Computed properties of ScBr2Cl (Pm)

ScBr2Cl was derived from LaCl3 (P63/m) by replacing 66.7% of the Cl by Br in an ordered pattern, then replacing La by Sc.

Method
Our DFT code relaxed the cell in PBEsol, with our DFT code's soft PAW datasets, plane waves to 420 eV, Gaussian smearing of 0.02 eV. That geometry also served for the hybrid HSE06 (Quantum ESPRESSO).

Computing times, on virtual CPUs of a shared Intel Xeon (Granite Rapids) server
Method | k-points | One run
PBEsol (our DFT code) | 4×4×6 | 84 s on 1 CPU
r2SCAN+D3(BJ) (our DFT code) | 4×4×6 | 74 s on 1 CPU
HSE06 (Quantum ESPRESSO) | 2×2×3 | not given
One run is the wall time to compute the 8-atom cell from scratch, at fixed geometry with those k-points, plus any analysis of its bands, orbitals and charges, which differs between methods.

The cell's proportions changed by 54% as it relaxed. A machine-learned potential finds that this structure, once disturbed, distorts and gains at least 33 meV per atom. The formation energy's elemental references include the Br2 molecule.

Structure
The crystal is monoclinic (Pm). Its primitive cell in JSON:
{"lattice_angstrom": [[9.0878, 0.1557, 0.0], [-4.4011, 7.9062, 0.0], [0.0, 0.0, 3.4324]], "species": ["Cl", "Cl", "Br", "Br", "Br", "Br", "Sc", "Sc"], "fractional": [[0.5537, 0.7061, 0.75], [0.161, 0.4436, 0.75], [0.8517, 0.5724, 0.25], [0.4278, 0.2874, 0.25], [0.2805, 0.852, 0.75], [0.7238, 0.1454, 0.25], [0.6679, 0.3351, 0.75], [0.3338, 0.658, 0.25]]}

Stability
At 0 K, PBEsol finds no imaginary vibration at the zone centre.

Properties
Property | Method and value
Band gap (eV) | PBEsol gives 2.28, HSE06 gives 3.57
Formation energy (eV/atom) | PBEsol gives −1.931
Volume per atom (Å³) | PBEsol gives 31.12
Mean static permittivity | PBEsol gives 6.8

In PBEsol the gap is nearly direct; the valence edge is mainly Br p; the conduction edge is mainly Sc d. PBE in the program VASP disagrees on the volume per atom, giving 39.94 Å³. The machine-learned potential PET-OMat-S has no result, as it relaxes the crystal to another structure.